Hf2TiCoSi8 (Pm)

This crystal was modelled from Hf2TiNiSi8 (Pm; itself made from TiSi2 by substitution) by replacing Ni by Co.

VASP relaxed the cell in PBEsol, with PBE PAW potentials (Si, Ti_sv, Co, Hf_pv), a 450 eV cutoff, Gaussian smearing of 0.1 eV. A copy was also relaxed with the machine-learned potential SevenNet-0.

Computing times, on virtual CPUs of a shared server
Method | k-points | One run
PBEsol (VASP) | 5×8×4 | 6.1 min on 1 CPU
r2SCAN (VASP) | 5×8×4 | 7.2 min on 6 CPUs
SevenNet-0 | n/a | under 1 s on 1 CPU
One run is the wall time to compute the 12-atom cell from scratch, at fixed geometry with those k-points, plus any analysis of its bands, orbitals and charges, which differs between methods.

The density of states is a broadened average over interpolated bands, and can be 20% or more from the value at the Fermi level itself. The properties listed below are for a state with no moment on Co.

The crystal is monoclinic (Pm). Its primitive cell in fractional coordinates:
a, b, c = 6.888, 3.559, 7.278 Å; α, β, γ = 90°, 100.71°, 90°
Si 0.8423 0.5 0.1074
Si 0.7281 0 0.8823
Si 0.6235 0.5 0.4851
Si 0.8776 0 0.4865
Si 0.2284 0.5 0.1261
Si 0.1775 0 0.8921
Si 0.1289 0.5 0.4951
Si 0.3806 0 0.5054
Ti 0.9291 0.5 0.7571
Co 0.1015 0 0.2769
Hf 0.5518 0 0.1922
Hf 0.4306 0.5 0.7936

Property | Method and value
Formation energy (eV/atom) | PBEsol gives −0.513, SevenNet-0 gives −0.437
Volume per atom (Å³) | PBEsol gives 14.61, SevenNet-0 gives 15.31
Bulk modulus (GPa) | SevenNet-0 gives 128
Density of states within 0.4 eV of E_F (states/eV per atom) | PBEsol gives 0.34

It has no band gap in PBEsol, and the states at the Fermi level are mainly Co d, Hf d and Si p.

At 0 K, SevenNet-0 finds it unstable, with imaginary vibration in a supercell of 48 atoms (down to 51i cm⁻¹).